Computed properties of Ta2WPtSe8 (P3m1)

Ta2WPtSe8 was built from Ta2WMoSe8 (P3m1; itself made from MoSe2 by substitution) by replacing Mo by Pt.

How was it computed?
Structure relaxed by PBE+D3(BJ) in the program GPAW.

Computing times, on virtual CPUs of a shared server
Method | k-points | One run
PBE+D3(BJ) (GPAW) | 11×11×1 | 92 s on 4 CPUs
r2SCAN (VASP) | 11×11×1 | not given
One run is the wall time to compute the 12-atom cell from scratch, at fixed geometry with those k-points, plus any analysis of its bands, orbitals and charges, which differs between methods.

The density of states is a broadened average over interpolated bands, and can be 20% or more from the value at the Fermi level itself.

What does the calculation predict?
Property | PBE+D3(BJ)
Formation energy (eV/atom) | −0.506
Volume per atom (Å³) | 20.66
Density of states within 0.4 eV of E_F (states/eV per atom) | 0.52

It has no band gap in PBE+D3(BJ), and the states at the Fermi level are mainly Ta d and Se p.

Where are the atoms?
The crystal is trigonal (P3m1). Its primitive cell in extended XYZ format, in Å:
12
Lattice="1.6986 0 2.942 1.6986 0 -2.942 0 24.8112 0" pbc="T T T"
Se 1.699 10.974 0.981
Se 0 4.635 0
Se 1.699 7.593 0.981
Se 0 1.256 0
Se 1.699 23.396 0.981
Se 0 17.236 0
Se 1.699 20.163 0.981
Se 0 13.951 0
Pt 0 21.832 0
Ta 0 9.283 0
Ta 1.699 2.951 0.981
W 1.699 15.596 0.981